Tetragonal Ta2TiWCo8 from first principles

This crystal was derived from Ta2NbWCo8 (P-4m2; itself made from TaCo2 by substitution) by replacing Nb by Ti.

r2SCAN: meta-GGA DFT (VASP), gave the structure
PBEsol: plane-wave DFT (GPAW), relaxed for itself
PBEsol+SOC: plane-wave DFT (VASP), at the r2SCAN geometry
AM05: plane-wave DFT (VASP), at the r2SCAN geometry

Computing times, on virtual CPUs of a shared Intel Xeon server
Method | k-points | One run
r2SCAN (VASP) | 7×7×5 | not given
PBEsol (GPAW) | 7×7×5 | 4.4 min on 8 CPUs
PBEsol+SOC (VASP) | 7×7×5 | not given
AM05 (VASP) | 7×7×5 | not given
One run is the wall time to compute the 12-atom cell from scratch, at fixed geometry with those k-points, plus any analysis of its bands, orbitals and charges, which differs between methods.

r2SCAN tends to overstate a metal's moments. Optical values are for the mean permittivity over polarisations, from direct transitions, broadened by 0.1 eV or more, and lack excitons, local fields and phonons. They have a k-mesh of their own (10×10×8), which can leave them a few per cent off. Free electrons have Gaussian fillings of 0.2 eV here, and an assumed damping of 0.1 eV. In tests on known metals, the reflectance of orange or red light was typically 5 points off, but up to 30 in coloured ones such as copper and gold. In tests on known crystals, the index and extinction at 193 nm were typically 0.1 off, and at times 0.6. The density of states is a broadened average over interpolated bands, and can be 20% or more from the value at the Fermi level itself. The spins were started parallel, and another order may lie lower. A review of the runs doubts the reflectance at 589 nm, refractive index at 589 nm, extinction coefficient at 193 nm, density of states, spin moment per atom and formation energy from AM05 (VASP) and PBEsol+SOC (VASP), as the result may owe much to the strain of another method's geometry.

Tetragonal, P-4m2 (No. 115), with a = 4.748 Å, c = 6.710 Å
Co 4k (1/2, 0.251, 0.373), 4j (0.251, 0, 0.124)
Ti 1b (1/2, 1/2, 0)
Ta 2g (0, 1/2, 0.262)
W 1d (0, 0, 1/2)

Property | r2SCAN | PBEsol | PBEsol+SOC | AM05
Formation energy (eV/atom) | −0.096 | −0.218 | n/a | n/a
Spin moment per atom (μB) | 1.02 | 0.22 | 0.30 | 0.31
Volume per atom (Å³) | 12.60 | 12.02 | n/a | n/a
Reflectance at 589 nm (%) | 59.0 | 56.8 | n/a | n/a
Refractive index at 589 nm | 3.27 | 2.64 | n/a | n/a
Extinction coefficient at 193 nm | 2.34 | 2.24 | n/a | n/a
Density of states within 0.4 eV of E_F (states/eV per atom) | 1.06 | 1.46 | 1.54 | 1.55

It has no band gap in r2SCAN, and the states at the Fermi level are mainly Co d. In VASP, PBEsol gives a reflectance at 589 nm of 62.5% (while in GPAW it gives 56.8%) and an extinction coefficient at 193 nm of 2.52 (while in GPAW it gives 2.24).